Orthorhombic YNiRh4 from first principles

This crystal was modelled from YNi5 (P6/mmm) by replacing 80% of the Ni by Rh in an ordered pattern.

How was it computed?
The geometry is from PBEsol (VASP, 450 eV cutoff) under symmetry constraints. Values from the machine-learned potential SevenNet-l3i5 follow a separate relaxation.

Computing times, on virtual CPUs of a shared server
Method | k-points | One run
PBEsol (VASP) | 8×8×9 | 3.1 min on 1 CPU
rSCAN (VASP) | 8×8×9 | 2 min on 8 CPUs
SevenNet-l3i5 | n/a | under 1 s on 1 CPU
One run is the wall time to compute the 6-atom cell from scratch, at fixed geometry with those k-points, plus any analysis of its bands, orbitals and charges, which differs between methods.

A machine-learned potential finds that this structure, once disturbed, distorts and gains at least 17 meV per atom. The density of states is a broadened average over interpolated bands, and can be 20% or more from the value at the Fermi level itself. The properties listed below are for a state with no moment on Ni.

Where are the atoms?
The crystal is orthorhombic, Cmmm (No. 65), with a = 5.181 Å, b = 8.575 Å, c = 4.223 Å. Its sites are Rh 4f (1/4, 1/4, 1/2), 4i (0, 0.344, 0); Ni 2c (0, 1/2, 1/2); Y 2a (0, 0, 0).

What does the calculation predict?
Property | Method and value
Formation energy (eV/atom) | PBEsol gives −0.283, SevenNet-l3i5 gives −0.334
Volume per atom (Å³) | PBEsol gives 15.64, SevenNet-l3i5 gives 16.63
Bulk modulus (GPa) | SevenNet-l3i5 gives 181
Density of states within 0.4 eV of E_F (states/eV per atom) | PBEsol gives 1.24

It has no band gap in PBEsol, and the states at the Fermi level are mainly Rh d.

What is known of its stability?
At 0 K, SevenNet-l3i5 finds a vibration that is very soft or unstable.